Crystal record: Fe2Co3Ni4 (C2/m)

The starting structure is a calculated one from the Alexandria database (agm005645915).

How was it computed?
Structure relaxed by r2SCAN in our DFT code. Also run on that structure: the hybrid HSE06 (our DFT code). Relaxed separately: PBEsol (our DFT code).

Computing times, on virtual CPUs of a shared AMD EPYC server
Method | k-points | One run
r2SCAN (our DFT code) | 9×9×6 | 2.6 min on 2 CPUs
r2SCAN (VASP) | 9×9×6 | not given
PBEsol (our DFT code) | 9×9×6 | 2.4 min on 1 CPU
TM (VASP) | 9×9×6 | not given
r2SCAN+rVV10 (our DFT code) | 9×9×6 | 74 s on 2 CPUs
HSE06 (our DFT code) | 9×9×6 | 1.9 min on 16 CPUs
HISS (our DFT code) | 9×9×6 | 1.8 min on 16 CPUs
PBEsol+DMFT (w2dynamics) | 10×10×6 | not given
One run is the wall time to compute the 9-atom cell from scratch, at fixed geometry with those k-points, plus any analysis of its bands, orbitals and charges, which differs between methods. DMFT's k-points and times are for primitive cells, which can have fewer atoms, and one run covers its bands and all the iterations of its loop.

r2SCAN tends to overstate a metal's moments. HSE06 tends to make a metal's bands too wide and its moments too large, so a GGA is often nearer to measurement. The density of states is a broadened average over interpolated bands, and can be 20% or more from the value at the Fermi level itself. Bulk Fe2Co3Ni4 was computed with parallel spins. At its relaxed geometry under PBEsol, the lower of two antiparallel starts ends about 40 meV per magnetic atom higher, and no other order was tried.

Where are the atoms?
The crystal is monoclinic, C2/m (No. 12), with a = 10.872 Å, b = 3.343 Å, c = 5.696 Å, β = 108.2°. Its sites are Fe 4i (0.5561, 0, 0.329); Co 2a (0, 0, 0), 4i (0.1169, 0, 0.673); Ni 4i (0.2222, 0, 0.332), 4i (0.6672, 0, 0.001).

What does the calculation predict?
Formation energy (eV/atom): r2SCAN gives −0.056, PBEsol gives −0.014
Spin moment per atom (μB): r2SCAN gives 1.55, HSE06 gives 1.65, PBEsol gives 1.39
Volume per atom (Å³): r2SCAN gives 10.92, PBEsol gives 10.58
Bulk modulus (GPa): PBEsol gives 226
Density of states at E_F (states/eV per atom): r2SCAN gives 0.66, HSE06 gives 0.27, PBEsol gives 1.00

It has no band gap in r2SCAN, and the states at the Fermi level are mainly Ni d and Co d. It has none in HSE06 or HISS either. The machine-learned potential SevenNet-l3i5 disagrees on the bulk modulus, giving 166 GPa. Dynamical mean-field theory (PBEsol+DMFT in w2dynamics; U = 7.3 eV and J = 0.88 eV on Co d; U = 6.6 eV and J = 0.82 eV on Fe d; U = 8.5 eV and J = 0.93 eV on Ni d) describes the paramagnet at 600 K. Such results depend on U and J. The paramagnet is a bad metal, in which d electrons of Fe scatter too strongly to form quasiparticles, so it has no mass enhancement. It has unscreened d moments of up to 2.3 μB.

What is known of its stability?
At 0 K, PBEsol finds no imaginary vibration at the zone centre.